Relaxed structures: LaNbO4

The amount of As in LaNbO4 was varied, by putting it in place of one Nb atom in cells of 48 and 24 atoms. In each cell the atoms and the lattice relaxed.

As substituting for Nb in LaNbO4 (I41/a), 12.5% As, relaxed in HSE06:
{"group": "I-4", "cell": {"a": 7.598, "c": 23.321}, "sites": [["As", "2b", 0, 0, 0.5], ["La", "4e", 0, 0, 0.2498], ["La", "4f", 0, 0.5, 0.5013], ["La", "8g", 0.2469, 0.2482, 0.6246], ["Nb", "2a", 0, 0, 0], ["Nb", "2c", 0, 0.5, 0.25], ["Nb", "2d", 0, 0.5, 0.75], ["Nb", "8g", 0.248, 0.249, 0.8755], ["O", "8g", 0.0361, 0.8153, 0.4604], ["O", "8g", 0.0438, 0.799, 0.9574], ["O", "8g", 0.0444, 0.2989, 0.2074], ["O", "8g", 0.0447, 0.2983, 0.7078], ["O", "8g", 0.0472, 0.2044, 0.8328], ["O", "8g", 0.0476, 0.7042, 0.0817], ["O", "8g", 0.0479, 0.6964, 0.5845], ["O", "8g", 0.0501, 0.2061, 0.3333]]}

As substituting for Nb in LaNbO4 (I41/a), 12.5% As, relaxed in PBEsol:
{"group": "I-4", "cell": {"a": 7.567, "c": 23.069}, "sites": [["As", "2b", 0, 0, 0.5], ["La", "4e", 0, 0, 0.2499], ["La", "4f", 0, 0.5, 0.5013], ["La", "8g", 0.2473, 0.2483, 0.6247], ["Nb", "2a", 0, 0, 0], ["Nb", "2c", 0, 0.5, 0.25], ["Nb", "2d", 0, 0.5, 0.75], ["Nb", "8g", 0.2478, 0.249, 0.8755], ["O", "8g", 0.0334, 0.8124, 0.4594], ["O", "8g", 0.0401, 0.7968, 0.9563], ["O", "8g", 0.0412, 0.2966, 0.2064], ["O", "8g", 0.0417, 0.296, 0.7068], ["O", "8g", 0.0448, 0.2075, 0.8317], ["O", "8g", 0.0453, 0.6988, 0.5837], ["O", "8g", 0.0454, 0.7071, 0.0807], ["O", "8g", 0.0479, 0.2093, 0.3323]]}

As substituting for Nb in LaNbO4 (I41/a), 12.5% As, relaxed in r2SCAN:
{"group": "I-4", "cell": {"a": 7.616, "c": 23.312}, "sites": [["As", "2b", 0, 0, 0.5], ["La", "4e", 0, 0, 0.2498], ["La", "4f", 0, 0.5, 0.5013], ["La", "8g", 0.247, 0.2479, 0.6246], ["Nb", "2a", 0, 0, 0], ["Nb", "2c", 0, 0.5, 0.25], ["Nb", "2d", 0, 0.5, 0.75], ["Nb", "8g", 0.2477, 0.249, 0.8754], ["O", "8g", 0.0348, 0.8151, 0.4601], ["O", "8g", 0.0421, 0.7982, 0.9569], ["O", "8g", 0.0427, 0.2981, 0.2069], ["O", "8g", 0.0432, 0.2974, 0.7074], ["O", "8g", 0.0461, 0.2059, 0.8323], ["O", "8g", 0.0469, 0.7055, 0.0812], ["O", "8g", 0.047, 0.6973, 0.5842], ["O", "8g", 0.0495, 0.2076, 0.3328]]}

As substituting for Nb in LaNbO4 (I41/a), 25% As, relaxed in HSE06:
24
Lattice="-2.6736 -2.6744 5.8446 2.6736 2.6744 5.8446 -5.3508 5.3523 0" pbc="T T T"
O -1.358 0.834 1.911
O -3.869 4.565 2.019
La -5.35 2.677 2.949
As -2.676 5.351 2.942
O -1.841 -1.323 3.898
O -3.508 1.324 3.898
O -1.887 4.161 3.867
O -3.466 6.541 3.867
O -0.837 1.348 4.833
O -4.571 3.986 4.917
Nb -5.33 -0.014 5.842
Nb -0.019 0.016 5.842
La -7.984 2.666 5.846
La -2.716 2.688 5.846
O -1.383 -0.788 6.786
O -3.966 0.79 6.786
O -1.33 4.523 6.837
O -4.022 6.18 6.837
O -1.317 1.842 7.755
O -4.157 3.464 7.863
La -2.675 0.001 8.738
Nb -0.001 2.675 8.752
O -1.838 1.328 10.677
O -3.455 4.042 10.762

As substituting for Nb in LaNbO4 (I41/a), 25% As, relaxed in PBEsol:
24
Lattice="-2.6672 -2.6642 5.785 2.6672 2.6642 5.785 -5.3311 5.3251 0" pbc="T T T"
O -1.361 0.863 1.863
O -3.855 4.513 1.978
La -5.332 2.662 2.92
As -2.665 5.326 2.912
O -1.851 4.139 3.85
O -3.479 6.513 3.85
O -1.809 -1.311 3.879
O -3.523 1.309 3.879
O -0.86 1.34 4.763
O -4.532 3.966 4.852
Nb -5.311 -0.019 5.787
Nb -0.021 0.017 5.787
La -7.962 2.649 5.785
La -2.702 2.674 5.785
O -1.382 -0.814 6.735
O -3.951 0.812 6.735
O -1.321 4.475 6.791
O -4.009 6.177 6.791
O -1.304 1.8 7.648
O -4.141 3.474 7.763
La -2.666 -0.001 8.65
Nb 0.001 2.663 8.656
O -1.806 1.322 10.548
O -3.464 4.022 10.637

As substituting for Nb in LaNbO4 (I41/a), 25% As, relaxed in r2SCAN:
24
Lattice="-2.6816 -2.6803 5.8437 2.6816 2.6803 5.8437 -5.3635 5.3607 0" pbc="T T T"
O -1.367 0.85 1.896
O -3.872 4.564 2.013
La -5.363 2.68 2.948
As -2.682 5.361 2.942
O -1.835 -1.321 3.907
O -3.529 1.321 3.907
O -1.883 4.174 3.874
O -3.48 6.548 3.874
O -0.851 1.349 4.822
O -4.576 3.993 4.911
Nb -5.341 -0.017 5.844
Nb -0.022 0.017 5.844
La -8.005 2.665 5.844
La -2.722 2.695 5.844
O -1.389 -0.802 6.792
O -3.974 0.802 6.792
O -1.33 4.521 6.847
O -4.034 6.2 6.847
O -1.314 1.831 7.74
O -4.173 3.477 7.857
La -2.682 0 8.738
Nb 0 2.68 8.748
O -1.831 1.331 10.666
O -3.469 4.048 10.755
